Relaxed structures: Mg5Ni

In Mg5Ni, every Ni atom was replaced by Co, Pd or Au. Each began in the structure of Mg5Ni, and the atoms and the lattice relaxed within its symmetry.

Mg5Ni (P4/mmm), relaxed in LDA (VASP):
{"group": "P4/mmm", "cell": {"a": 3.079, "c": 11.766}, "sites": [["Mg", "1a", 0, 0, 0], ["Mg", "2g", 0, 0, 0.379], ["Mg", "2h", 0.5, 0.5, 0.1888], ["Ni", "1d", 0.5, 0.5, 0.5]]}

Mg5Ni (P4/mmm), relaxed in SCAN (VASP):
{"group": "P4/mmm", "cell": {"a": 3.12, "c": 11.928}, "sites": [["Mg", "1a", 0, 0, 0], ["Mg", "2g", 0, 0, 0.3805], ["Mg", "2h", 0.5, 0.5, 0.1887], ["Ni", "1d", 0.5, 0.5, 0.5]]}

Mg5Ni (P4/mmm), relaxed in MS-B86bl (VASP):
{"group": "P4/mmm", "cell": {"a": 3.155, "c": 12.106}, "sites": [["Mg", "1a", 0, 0, 0], ["Mg", "2g", 0, 0, 0.3795], ["Mg", "2h", 0.5, 0.5, 0.1889], ["Ni", "1d", 0.5, 0.5, 0.5]]}

Mg5Ni (P4/mmm), relaxed in HSE06 (our DFT code):
{"group": "P4/mmm", "cell": {"a": 3.132, "c": 11.989}, "sites": [["Mg", "1a", 0, 0, 0], ["Mg", "2g", 0, 0, 0.3794], ["Mg", "2h", 0.5, 0.5, 0.189], ["Ni", "1d", 0.5, 0.5, 0.5]]}

Mg5Ni (P4/mmm), relaxed in optB88-vdW (SIESTA):
{"group": "P4/mmm", "cell": {"a": 3.153, "c": 11.808}, "sites": [["Mg", "1a", 0, 0, 0], ["Mg", "2g", 0, 0, 0.377], ["Mg", "2h", 0.5, 0.5, 0.1886], ["Ni", "1d", 0.5, 0.5, 0.5]]}

Mg5Co (P4/mmm), relaxed in PBEsol (our DFT code):
{"group": "P4/mmm", "cell": {"a": 3.131, "c": 11.662}, "sites": [["Co", "1d", 0.5, 0.5, 0.5], ["Mg", "1a", 0, 0, 0], ["Mg", "2g", 0, 0, 0.3802], ["Mg", "2h", 0.5, 0.5, 0.191]]}

Mg5Co (P4/mmm), relaxed in LDA (VASP):
{"group": "P4/mmm", "cell": {"a": 3.096, "c": 11.479}, "sites": [["Co", "1d", 0.5, 0.5, 0.5], ["Mg", "1a", 0, 0, 0], ["Mg", "2g", 0, 0, 0.3803], ["Mg", "2h", 0.5, 0.5, 0.191]]}

Mg5Co (P4/mmm), relaxed in SCAN (VASP):
{"group": "P4/mmm", "cell": {"a": 3.157, "c": 11.444}, "sites": [["Co", "1d", 0.5, 0.5, 0.5], ["Mg", "1a", 0, 0, 0], ["Mg", "2g", 0, 0, 0.3803], ["Mg", "2h", 0.5, 0.5, 0.1908]]}

Mg5Co (P4/mmm), relaxed in MS-B86bl (VASP):
{"group": "P4/mmm", "cell": {"a": 3.181, "c": 11.714}, "sites": [["Co", "1d", 0.5, 0.5, 0.5], ["Mg", "1a", 0, 0, 0], ["Mg", "2g", 0, 0, 0.3804], ["Mg", "2h", 0.5, 0.5, 0.1912]]}

Mg5Co (P4/mmm), relaxed in HSE06 (our DFT code):
{"group": "P4/mmm", "cell": {"a": 3.163, "c": 11.515}, "sites": [["Co", "1d", 0.5, 0.5, 0.5], ["Mg", "1a", 0, 0, 0], ["Mg", "2g", 0, 0, 0.3822], ["Mg", "2h", 0.5, 0.5, 0.1931]]}

Mg5Co (P4/mmm), relaxed in optB88-vdW (SIESTA):
{"group": "P4/mmm", "cell": {"a": 3.173, "c": 11.483}, "sites": [["Co", "1d", 0.5, 0.5, 0.5], ["Mg", "1a", 0, 0, 0], ["Mg", "2g", 0, 0, 0.3779], ["Mg", "2h", 0.5, 0.5, 0.19]]}

Mg5Pd (P4/mmm), relaxed in PBEsol (our DFT code):
{"group": "P4/mmm", "cell": {"a": 3.19, "c": 11.838}, "sites": [["Mg", "1a", 0, 0, 0], ["Mg", "2g", 0, 0, 0.3713], ["Mg", "2h", 0.5, 0.5, 0.184], ["Pd", "1d", 0.5, 0.5, 0.5]]}

Mg5Pd (P4/mmm), relaxed in LDA (VASP):
{"group": "P4/mmm", "cell": {"a": 3.155, "c": 11.669}, "sites": [["Mg", "1a", 0, 0, 0], ["Mg", "2g", 0, 0, 0.3711], ["Mg", "2h", 0.5, 0.5, 0.1838], ["Pd", "1d", 0.5, 0.5, 0.5]]}

Mg5Pd (P4/mmm), relaxed in SCAN (VASP):
{"group": "P4/mmm", "cell": {"a": 3.244, "c": 11.393}, "sites": [["Mg", "1a", 0, 0, 0], ["Mg", "2g", 0, 0, 0.3735], ["Mg", "2h", 0.5, 0.5, 0.1846], ["Pd", "1d", 0.5, 0.5, 0.5]]}

Mg5Pd (P4/mmm), relaxed in MS-B86bl (VASP):
{"group": "P4/mmm", "cell": {"a": 3.274, "c": 11.638}, "sites": [["Mg", "1a", 0, 0, 0], ["Mg", "2g", 0, 0, 0.3725], ["Mg", "2h", 0.5, 0.5, 0.1846], ["Pd", "1d", 0.5, 0.5, 0.5]]}

Mg5Pd (P4/mmm), relaxed in HSE06 (our DFT code):
{"group": "P4/mmm", "cell": {"a": 3.213, "c": 11.893}, "sites": [["Mg", "1a", 0, 0, 0], ["Mg", "2g", 0, 0, 0.3723], ["Mg", "2h", 0.5, 0.5, 0.1855], ["Pd", "1d", 0.5, 0.5, 0.5]]}

Mg5Pd (P4/mmm), relaxed in optB88-vdW (SIESTA) (doubtful: it relaxed to a cell whose proportions differ from the given one's by over 8%):
{"group": "P4/mmm", "cell": {"a": 3.357, "c": 10.673}, "sites": [["Mg", "1a", 0, 0, 0], ["Mg", "2g", 0, 0, 0.3652], ["Mg", "2h", 0.5, 0.5, 0.1838], ["Pd", "1d", 0.5, 0.5, 0.5]]}

Mg5Au (P4/mmm), relaxed in PBEsol (our DFT code):
{"group": "P4/mmm", "cell": {"a": 3.26, "c": 11.816}, "sites": [["Au", "1d", 0.5, 0.5, 0.5], ["Mg", "1a", 0, 0, 0], ["Mg", "2g", 0, 0, 0.3662], ["Mg", "2h", 0.5, 0.5, 0.1821]]}

Mg5Au (P4/mmm), relaxed in LDA (VASP):
{"group": "P4/mmm", "cell": {"a": 3.232, "c": 11.589}, "sites": [["Au", "1d", 0.5, 0.5, 0.5], ["Mg", "1a", 0, 0, 0], ["Mg", "2g", 0, 0, 0.3657], ["Mg", "2h", 0.5, 0.5, 0.1816]]}

Mg5Au (P4/mmm), relaxed in SCAN (VASP):
{"group": "P4/mmm", "cell": {"a": 3.277, "c": 11.581}, "sites": [["Au", "1d", 0.5, 0.5, 0.5], ["Mg", "1a", 0, 0, 0], ["Mg", "2g", 0, 0, 0.3701], ["Mg", "2h", 0.5, 0.5, 0.1821]]}

Mg5Au (P4/mmm), relaxed in MS-B86bl (VASP):
{"group": "P4/mmm", "cell": {"a": 3.297, "c": 11.955}, "sites": [["Au", "1d", 0.5, 0.5, 0.5], ["Mg", "1a", 0, 0, 0], ["Mg", "2g", 0, 0, 0.3687], ["Mg", "2h", 0.5, 0.5, 0.1831]]}

Mg5Au (P4/mmm), relaxed in HSE06 (our DFT code):
{"group": "P4/mmm", "cell": {"a": 3.274, "c": 11.961}, "sites": [["Au", "1d", 0.5, 0.5, 0.5], ["Mg", "1a", 0, 0, 0], ["Mg", "2g", 0, 0, 0.3663], ["Mg", "2h", 0.5, 0.5, 0.1817]]}

Mg5Au (P4/mmm), relaxed in optB88-vdW (SIESTA):
{"group": "P4/mmm", "cell": {"a": 3.319, "c": 11.55}, "sites": [["Au", "1d", 0.5, 0.5, 0.5], ["Mg", "1a", 0, 0, 0], ["Mg", "2g", 0, 0, 0.3623], ["Mg", "2h", 0.5, 0.5, 0.1798]]}

Mg5Au (P4/mmm), held on the lattice of Mg5Ni, relaxed in r2SCAN (our DFT code):
{"group": "P4/mmm", "cell": {"a": 3.134, "c": 11.835}, "sites": [["Au", "1d", 0.5, 0.5, 0.5], ["Mg", "1a", 0, 0, 0], ["Mg", "2g", 0, 0, 0.3613], ["Mg", "2h", 0.5, 0.5, 0.1792]]}

Mg5Au (P4/mmm), held on the lattice of Mg5Ni, relaxed in PBEsol (our DFT code):
{"group": "P4/mmm", "cell": {"a": 3.122, "c": 11.89}, "sites": [["Au", "1d", 0.5, 0.5, 0.5], ["Mg", "1a", 0, 0, 0], ["Mg", "2g", 0, 0, 0.3614], ["Mg", "2h", 0.5, 0.5, 0.1794]]}

Mg5Au (P4/mmm), held on the lattice of Mg5Ni, relaxed in LDA (VASP):
{"group": "P4/mmm", "cell": {"a": 3.078, "c": 11.769}, "sites": [["Au", "1d", 0.5, 0.5, 0.5], ["Mg", "1a", 0, 0, 0], ["Mg", "2g", 0, 0, 0.3607], ["Mg", "2h", 0.5, 0.5, 0.1789]]}

Mg5Au (P4/mmm), held on the lattice of Mg5Ni, relaxed in SCAN (VASP):
{"group": "P4/mmm", "cell": {"a": 3.119, "c": 11.927}, "sites": [["Au", "1d", 0.5, 0.5, 0.5], ["Mg", "1a", 0, 0, 0], ["Mg", "2g", 0, 0, 0.3666], ["Mg", "2h", 0.5, 0.5, 0.1812]]}

Mg5Au (P4/mmm), held on the lattice of Mg5Ni, relaxed in MS-B86bl (VASP):
{"group": "P4/mmm", "cell": {"a": 3.155, "c": 12.107}, "sites": [["Au", "1d", 0.5, 0.5, 0.5], ["Mg", "1a", 0, 0, 0], ["Mg", "2g", 0, 0, 0.3645], ["Mg", "2h", 0.5, 0.5, 0.1808]]}

Mg5Au (P4/mmm), held on the lattice of Mg5Ni, relaxed in HSE06 (our DFT code):
{"group": "P4/mmm", "cell": {"a": 3.132, "c": 11.985}, "sites": [["Au", "1d", 0.5, 0.5, 0.5], ["Mg", "1a", 0, 0, 0], ["Mg", "2g", 0, 0, 0.3619], ["Mg", "2h", 0.5, 0.5, 0.18]]}

Mg5Au (P4/mmm), held on the lattice of Mg5Ni, relaxed in optB88-vdW (SIESTA):
{"group": "P4/mmm", "cell": {"a": 3.153, "c": 11.807}, "sites": [["Au", "1d", 0.5, 0.5, 0.5], ["Mg", "1a", 0, 0, 0], ["Mg", "2g", 0, 0, 0.3584], ["Mg", "2h", 0.5, 0.5, 0.1782]]}
